Computed properties of In3Al2N2As3 (R3m)

This crystal was modelled from In3Al2N2P3 (R3m; itself made from InP by substitution) by replacing P by As.

Our DFT code relaxed the cell in r2SCAN, with our DFT code's soft PAW datasets, plane waves to 500 eV, Gaussian smearing of 0.1 eV. A copy was also relaxed with PBEsol (our DFT code) and the machine-learned potential MACE-MPA-0.

Computing times, on virtual CPUs of a shared AMD EPYC server
Method | k-points | One run
r2SCAN (our DFT code) | 10×10×10 | 2.4 min on 2 CPUs
r2SCAN (VASP) | 10×10×10 | not given
PBEsol (our DFT code) | 10×10×10 | 2.3 min on 1 CPU
TPSS (VASP) | 10×10×10 | not given
TM (VASP) | 10×10×10 | not given
HSE12s (our DFT code) | 6×6×6 | 84 s on 6 CPUs
HSE06 (our DFT code) | 10×10×10 | 2.9 min on 16 CPUs
MACE-MPA-0 | n/a | under 1 s on 1 CPU
One run is the wall time to compute the 10-atom cell from scratch, at fixed geometry with those k-points, plus any analysis of its bands, orbitals and charges, which differs between methods.

The density of states is a broadened average over interpolated bands, and can be 20% or more from the value at the Fermi level itself.

{"space_group": "R3m (No. 160, hexagonal axes)", "abc_angstrom": [3.871, 3.871, 47.686], "angles": [90, 90, 120], "sites": [["N", "3a", 0, 0, 0.4521], ["N", "3a", 0, 0, 0.8433], ["Al", "3a", 0, 0, 0.4131], ["Al", "3a", 0, 0, 0.5961], ["As", "3a", 0, 0, 0.0604], ["As", "3a", 0, 0, 0.2445], ["As", "3a", 0, 0, 0.6474], ["In", "3a", 0, 0, 0.0061], ["In", "3a", 0, 0, 0.7981], ["In", "3a", 0, 0, 0.1889]]}

Method | Formation energy (eV/atom) | Volume per atom (Å³) | Bulk modulus (GPa) | Density of states at E_F (states/eV per atom)
r2SCAN | −0.282 | 20.63 | n/a | 0.07
PBEsol | −0.135 | 20.48 | n/a | 0.07
MACE-MPA-0 | −0.163 | 21.29 | 76 | n/a

It has no band gap in r2SCAN. It has none in HSE06 either.

At 0 K, MACE-MPA-0 finds no imaginary vibration in a supercell of 40 atoms.